Relaxed structures: EuAg3Au2

In EuAg3Au2, every Au atom was replaced by Li, Cd or Hg. Each began in the structure of EuAg3Au2, and the atoms and the lattice relaxed within its symmetry.

EuCd2Ag3 (Cmmm), held on the lattice of EuAg3Au2, spin-polarized, relaxed in PBEsol (VASP):
{"group": "Cmmm", "cell": {"a": 5.553, "b": 9.551, "c": 4.581}, "sites": [["Ag", "2c", 0, 0.5, 0.5], ["Ag", "4i", 0, 0.3365, 0], ["Cd", "4f", 0.25, 0.25, 0.5], ["Eu", "2a", 0, 0, 0]]}
